Relaxed structures: Ag

The amount of Ba in Ag was varied, by putting it in place of one Ag atom in cells of 27, 16 and 8 atoms. In each cell the atoms and the lattice relaxed.

Ba substituting for Ag in Ag (Fm-3m), 3.7% Ba, relaxed in r2SCAN (VASP):
{"group": "Fm-3m", "cell": {"a": 12.529}, "sites": [["Ag", "24e", 0, 0, 0.3324], ["Ag", "32f", 0.1664, 0.1664, 0.3336], ["Ag", "48h", 0, 0.1727, 0.1727], ["Ba", "4a", 0, 0, 0]]}

Ba substituting for Ag in Ag (Fm-3m), 3.7% Ba, relaxed in PBEsol (GPAW):
{"group": "Fm-3m", "cell": {"a": 12.355}, "sites": [["Ag", "24e", 0, 0, 0.3328], ["Ag", "32f", 0.1665, 0.1665, 0.3335], ["Ag", "48h", 0, 0.1723, 0.1723], ["Ba", "4a", 0, 0, 0]]}

Ba substituting for Ag in Ag (Fm-3m), 12.5% Ba, relaxed in r2SCAN (VASP):
{"group": "Fm-3m", "cell": {"a": 8.679}, "sites": [["Ag", "4b", 0, 0, 0.5], ["Ag", "24d", 0, 0.25, 0.25], ["Ba", "4a", 0, 0, 0]]}

Ba substituting for Ag in Ag (Fm-3m), 12.5% Ba, relaxed in PBEsol (GPAW):
{"group": "Fm-3m", "cell": {"a": 8.546}, "sites": [["Ag", "4b", 0, 0, 0.5], ["Ag", "24d", 0, 0.25, 0.25], ["Ba", "4a", 0, 0, 0]]}
